Ti2TaCu3 (P3m1)

The starting structure is that of Ti (P6_3/mmc), with 1/2 of the Ti replaced by Cu and 1/6 of the Ti replaced by Ta in one ordered arrangement.

How was it computed?
Structure relaxed by LDA in a DFT program. Relaxed separately: the machine-learned potential PET-OMat-S.

Computing times, on virtual CPUs of a shared Intel Xeon (Granite Rapids) server
Method | k-points | One run
LDA | 16×16×3 | 92 s on 1 CPU
r2SCAN+SOC | 16×16×3 | 15 min on 1 CPU
PET-OMat-S | n/a | under 1 s on 1 CPU
One run is the wall time to compute the 6-atom cell from scratch, at fixed geometry with those k-points, plus any analysis of its bands, orbitals and charges, which differs between methods.

A machine-learned potential finds that this structure, once disturbed, distorts and gains at least 159 meV per atom. The density of states is a broadened average over interpolated bands, and can be 20% or more from the value at the Fermi level itself.

Where are the atoms?
{"space_group": "P3m1 (No. 156)", "abc_angstrom": [2.694, 2.694, 13.201], "angles": [90, 90, 120], "sites": [["Ti", "1a", 0, 0, 0.4264], ["Ti", "1a", 0, 0, 0.7581], ["Cu", "1a", 0, 0, 0.0673], ["Cu", "1b", 0.3333, 0.6667, 0.5924], ["Cu", "1b", 0.3333, 0.6667, 0.9202], ["Ta", "1b", 0.3333, 0.6667, 0.2355]]}

What is known of its stability?
At 0 K, PET-OMat-S finds a vibration that is very soft or unstable. In LDA it is unstable against its elements.

What does the calculation predict?
Property | LDA | PET-OMat-S
Formation energy (eV/atom) | 0.155 | 0.137
Volume per atom (Å³) | 13.83 | 14.93
Density of states at E_F (states/eV per atom) | 1.02 | n/a

It has no band gap in LDA.